Relaxed structures: NaAgH2F4

Films of NaAgH2F4 with (010) faces were cut to different thicknesses. Each has the bulk's composition, and bare surfaces. Indices refer to the conventional cell of the ordered crystal (C2/m). On the hexagonal axes of the simpler crystal in which Ag and Na aren't told apart, (010) is of the type {11-20}. The in-plane lattice was held at the bulk's, and all atoms relaxed.

NaAgH2F4 (C2/m), relaxed in PBEsol (GPAW):
{"group": "C2/m", "cell": {"a": 9.508, "b": 3.496, "c": 6.336, "beta": 102.2}, "sites": [["Ag", "2d", 0, 0.5, 0.5], ["F", "4i", 0.1238, 0.5, 0.1957], ["F", "4i", 0.13, 0, 0.7336], ["H", "4i", 0.2455, 0.5, 0.2337], ["Na", "2a", 0, 0, 0]]}

The (010) surface of NaAgH2F4 (C2/m), 3.5 Å film, relaxed in PBEsol (GPAW):
16
Lattice="6.3345 -0.0077 0 -2.0009 9.2928 0 0 0 14.7574" pbc="T T F"
F 0.743 3.35 6.296
F 3.591 5.935 6.296
H 1.045 2.329 6.441
H 3.288 6.956 6.441
F 1.336 1.159 6.677
F 2.998 8.127 6.677
Ag 3.167 -0.004 6.818
Na -1 4.646 6.758
Ag 2.167 4.643 7.939
Na 0 0 7.999
F 3.998 3.48 8.081
F 0.335 5.805 8.081
H 4.289 2.309 8.316
H 0.045 6.976 8.316
F 4.591 1.288 8.461
F -0.258 7.997 8.461

The (010) surface of NaAgH2F4 (C2/m), 5.3 Å film, relaxed in PBEsol (GPAW):
24
Lattice="6.3345 -0.0077 0 -2.0009 9.2928 0 0 0 16.5147" pbc="T T F"
H 1.087 2.302 6.548
F 0.834 3.361 6.477
F 3.5 5.924 6.477
H 3.247 6.983 6.548
Na -1 4.646 6.57
Ag 3.167 -0.004 6.735
F 1.319 1.115 6.656
F 3.014 8.17 6.656
Na 0 0 8.257
F 4.631 1.394 8.257
H 4.432 2.465 8.257
F 4.264 3.64 8.257
Ag 2.167 4.643 8.257
F 0.07 5.645 8.257
H -0.098 6.82 8.257
F -0.298 7.891 8.257
Ag 3.167 -0.004 9.779
F 1.319 1.115 9.859
Na -1 4.646 9.945
F 3.014 8.17 9.859
H 1.087 2.302 9.967
F 0.834 3.361 10.037
F 3.5 5.924 10.037
H 3.247 6.983 9.967

The (010) surface of NaAgH2F4 (C2/m), 7.0 Å film, relaxed in PBEsol (GPAW):
32
Lattice="6.3345 -0.0077 0 -2.0009 9.2928 0 0 0 18.2721" pbc="T T F"
F 0.844 3.398 6.446
F 3.49 5.887 6.446
H 1.095 2.336 6.506
H 3.239 6.95 6.506
F 1.318 1.15 6.61
F 3.016 8.135 6.61
Ag 3.167 -0.004 6.698
Na -1 4.646 6.704
Na 0 0 8.112
Ag 2.167 4.643 8.175
F 4.28 3.555 8.335
F 0.054 5.73 8.335
F 4.489 1.283 8.385
H 4.365 2.396 8.372
H -0.032 6.889 8.372
F -0.155 8.003 8.385
F 1.054 1.084 9.938
H 0.969 2.242 9.9
F 0.845 3.356 9.887
F 3.488 5.929 9.887
H 3.365 7.043 9.9
F 3.279 8.201 9.938
Ag 3.167 -0.004 10.097
Na -1 4.646 10.16
Na 0 0 11.568
Ag 2.167 4.643 11.575
F 4.016 3.489 11.662
F 0.317 5.797 11.662
F 4.49 1.241 11.826
H 4.239 2.303 11.766
H 0.095 6.982 11.766
F -0.157 8.045 11.826

The (010) surface of NaAgH2F4 (C2/m), 8.8 Å film, relaxed in PBEsol (GPAW):
40
Lattice="6.3345 -0.0077 0 -2.0009 9.2928 0 0 0 20.0295" pbc="T T F"
H 1.091 2.316 6.537
F 0.846 3.38 6.454
F 3.488 5.905 6.454
H 3.243 6.969 6.537
Na -1 4.646 6.61
Ag 3.167 -0.004 6.711
F 1.31 1.134 6.664
F 3.024 8.151 6.664
Na 0 0 8.224
Ag 2.167 4.643 8.185
H 4.382 2.402 8.323
F 4.299 3.561 8.255
F 0.035 5.724 8.255
H -0.049 6.883 8.323
F 4.505 1.293 8.372
F -0.171 7.992 8.372
Ag 3.167 -0.004 10.015
F 1.05 1.13 10.015
H 1.029 2.273 10.015
F 0.973 3.422 10.015
Na -1 4.646 10.015
F 3.361 5.863 10.015
H 3.304 7.012 10.015
F 3.284 8.155 10.015
F 4.505 1.293 11.657
H 4.382 2.402 11.706
H -0.049 6.883 11.706
F -0.171 7.992 11.657
Na 0 0 11.806
F 4.299 3.561 11.774
Ag 2.167 4.643 11.844
F 0.035 5.724 11.774
Ag 3.167 -0.004 13.318
F 1.31 1.134 13.365
Na -1 4.646 13.42
F 3.024 8.151 13.365
H 1.091 2.316 13.493
H 3.243 6.969 13.493
F 0.846 3.38 13.576
F 3.488 5.905 13.576
